Relaxed structures: C7H8O

In C7H8O, every O atom was replaced by S, Se or Te. Each began in the structure of C7H8O, and the atoms and the lattice relaxed within its symmetry.

C7H8O (P21), relaxed in rVV10:
{"group": "P2_1", "cell": {"a": 5.676, "b": 4.711, "c": 10.706, "beta": 92.81}, "sites": [["C", "2a", 0.0443, 0.5649, 0.6732], ["C", "2a", 0.0769, 0.6677, 0.7952], ["C", "2a", 0.0817, 0.3636, 0.1581], ["C", "2a", 0.1501, 0.1554, 0.4018], ["C", "2a", 0.2756, 0.4577, 0.2329], ["C", "2a", 0.3093, 0.3503, 0.3549], ["C", "2a", 0.4465, 0.6752, 0.186], ["H", "2a", 0.0543, 0.444, 0.063], ["H", "2a", 0.1679, 0.4126, 0.6368], ["H", "2a", 0.1771, 0.0701, 0.4961], ["H", "2a", 0.2254, 0.596, 0.8551], ["H", "2a", 0.3732, 0.1231, 0.7779], ["H", "2a", 0.4019, 0.8865, 0.2217], ["H", "2a", 0.4623, 0.4185, 0.4133], ["H", "2a", 0.4909, 0.5167, 0.0156], ["O", "2a", 0.44, 0.7008, 0.052]]}

C7H8S (P21), relaxed in rVV10:
{"group": "P2_1", "cell": {"a": 5.281, "b": 5.14, "c": 12.024, "beta": 94.45}, "sites": [["C", "2a", 0.0252, 0.341, 0.1952], ["C", "2a", 0.0751, 0.5543, 0.6544], ["C", "2a", 0.1248, 0.6442, 0.7635], ["C", "2a", 0.128, 0.1595, 0.4127], ["C", "2a", 0.2261, 0.4511, 0.262], ["C", "2a", 0.2773, 0.3565, 0.3713], ["C", "2a", 0.3907, 0.6681, 0.2217], ["H", "2a", 0.0132, 0.9098, 0.8902], ["H", "2a", 0.168, 0.0863, 0.4974], ["H", "2a", 0.1916, 0.4016, 0.6219], ["H", "2a", 0.2796, 0.5613, 0.8175], ["H", "2a", 0.3765, 0.8395, 0.2755], ["H", "2a", 0.4051, 0.591, 0.0232], ["H", "2a", 0.4088, 0.1085, 0.7726], ["H", "2a", 0.4349, 0.4382, 0.4243], ["S", "2a", 0.3072, 0.7921, 0.0804]]}

C7H8Se (P21), relaxed in rVV10:
{"group": "P2_1", "cell": {"a": 5.527, "b": 4.887, "c": 12.533, "beta": 97.61}, "sites": [["C", "2a", 0.0022, 0.8512, 0.7921], ["C", "2a", 0.0855, 0.5499, 0.648], ["C", "2a", 0.1255, 0.1456, 0.4151], ["C", "2a", 0.148, 0.652, 0.752], ["C", "2a", 0.2077, 0.4516, 0.2703], ["C", "2a", 0.2708, 0.3447, 0.3747], ["C", "2a", 0.3684, 0.6712, 0.2317], ["H", "2a", 0.0513, 0.9314, 0.8733], ["H", "2a", 0.1755, 0.0626, 0.4959], ["H", "2a", 0.1982, 0.3949, 0.6163], ["H", "2a", 0.3094, 0.5769, 0.8031], ["H", "2a", 0.3655, 0.8552, 0.2819], ["H", "2a", 0.3837, 0.5813, 0.0274], ["H", "2a", 0.435, 0.4185, 0.4246], ["H", "2a", 0.4416, 0.1018, 0.7629], ["Se", "2a", 0.2748, 0.8141, 0.0827]]}

C7H8Te (P21), relaxed in rVV10:
{"group": "P2_1", "cell": {"a": 5.62, "b": 6.456, "c": 10.218, "beta": 105.5}, "sites": [["C", "2a", 0.0273, 0.3765, 0.2931], ["C", "2a", 0.175, 0.7253, 0.3908], ["C", "2a", 0.1926, 0.5617, 0.3032], ["C", "2a", 0.3387, 0.8932, 0.4096], ["C", "2a", 0.3766, 0.572, 0.2334], ["C", "2a", 0.4646, 0.2421, 0.7512], ["C", "2a", 0.4826, 0.4036, 0.6628], ["H", "2a", 0.034, 0.7197, 0.4462], ["H", "2a", 0.1257, 0.9066, 0.6619], ["H", "2a", 0.1308, 0.2418, 0.344], ["H", "2a", 0.3114, 0.9601, 0.9657], ["H", "2a", 0.326, 0.2497, 0.8083], ["H", "2a", 0.329, 0.0146, 0.4822], ["H", "2a", 0.3584, 0.536, 0.6508], ["H", "2a", 0.3934, 0.4456, 0.1655], ["Te", "2a", 0.1338, 0.7489, 0.9125]]}
